Crystal record: MgIn2Sc3Cu6 (Immm)

MgIn2Sc3Cu6 was built from MgScCu2 (Fm-3m) by replacing 66.7% of the Mg by In in an ordered pattern.

Method
The DFT code relaxed the cell in r2SCAN, with the DFT code's soft PAW datasets, plane waves to 500 eV, Gaussian smearing of 0.1 eV. A copy was also relaxed with the hybrid HSE06 and PBEsol.

Computing times, on virtual CPUs of a shared AMD EPYC server
Method | k-points | One run
r2SCAN | 7×7×7 | 1.9 min on 1 CPU
PBEsol | 7×7×7 | 80 s on 1 CPU
r2SCAN (second run) | 7×7×7 | 81 s on 1 CPU
HSE06 | 7×7×7 | 67 s on 16 CPUs
HSE12s | 7×7×7 | 1.8 min on 16 CPUs
One run is the wall time to compute the 12-atom cell from scratch, at fixed geometry with those k-points, plus any analysis of its bands, orbitals and charges, which differs between methods.

HSE06 tends to make a metal's bands too wide and its moments too large, so a GGA is often nearer to measurement. The density of states is a broadened average over interpolated bands, and can be 20% or more from the value at the Fermi level itself.

Structure
The crystal is orthorhombic (Immm). Its primitive cell in POSCAR format:
MgIn2Sc3Cu6
1.0
0 2.5917 -3.6652
0 -5.1917 -3.6711
-6.7486 -1.3 -3.6682
In Mg Sc Cu
2 1 3 6
Direct
0.9977 0.4977 0.0045
0.6689 0.1689 0.6621
0.3333 0.8333 0.3333
0.0029 0.0029 0.9941
0.3333 0.3333 0.3333
0.6637 0.6637 0.6725
0.497 0.7544 0.0059
0.8333 0.0658 0.3333
0.1696 0.427 0.6607
0.497 0.2397 0.0059
0.8333 0.6008 0.3333
0.1696 0.9123 0.6607

Stability
At 0 K, r2SCAN finds no imaginary vibration at the zone centre. Its r2SCAN energy of mixing from MgScCu2 and InScCu2 in the Fm-3m structure is +3 meV/atom.

Properties
Property | r2SCAN | HSE06 | PBEsol
Formation energy (eV/atom) | −0.310 | −0.329 | −0.296
Volume per atom (Å³) | 16.05 | 16.45 | 15.72
Bulk modulus (GPa) | n/a | n/a | 103
Density of states within 0.4 eV of E_F (states/eV per atom) | 0.45 | 0.38 | 0.48
Shear modulus (GPa) | n/a | n/a | 47

It has no band gap in r2SCAN. It has none in HSE06 or HSE12s either.